Relaxed structures: CdBr2

Sheets with different numbers of (0001) layers were taken from layered CdBr2, stacked as in the bulk. Each sheet stands free in vacuum, and its atoms and in-plane lattice relaxed.

CdBr2 (R-3m), relaxed in PBE+D3 (VASP):
{"group": "R-3m", "cell": {"a": 4.013, "c": 19.044}, "sites": [["Br", "6c", 0, 0, 0.2503], ["Cd", "3a", 0, 0, 0]]}

A sheet of CdBr2 (R-3m), 1 layer, relaxed in PBE+D3 (VASP):
3
Lattice="4.0065 0 0 -2.0033 3.4697 0 0 0 16.1526" pbc="T T F"
Br 2.003 1.157 6.481
Cd 0 0 8.076
Br 0 2.313 9.671

A sheet of CdBr2 (R-3m), 2 layers, relaxed in PBE+D3 (VASP):
6
Lattice="4.0088 0 0 -2.0044 3.4717 0 0 0 22.46" pbc="T T F"
Br 2.004 1.157 6.443
Cd 0 0 8.037
Br 0 2.314 9.623
Br 0 0 12.837
Cd 0 2.314 14.423
Br 2.004 1.157 16.017

A sheet of CdBr2 (R-3m), 3 layers, relaxed in PBE+D3 (VASP):
9
Lattice="4.0091 0 0 -2.0046 3.472 0 0 0 28.7673" pbc="T T F"
Br 2.005 1.157 6.41
Cd 0 0 8.004
Br 0 2.315 9.589
Br 0 0 12.799
Cd 0 2.315 14.384
Br 2.005 1.157 15.969
Br 0 2.315 19.178
Cd 2.005 1.157 20.764
Br 0 0 22.358
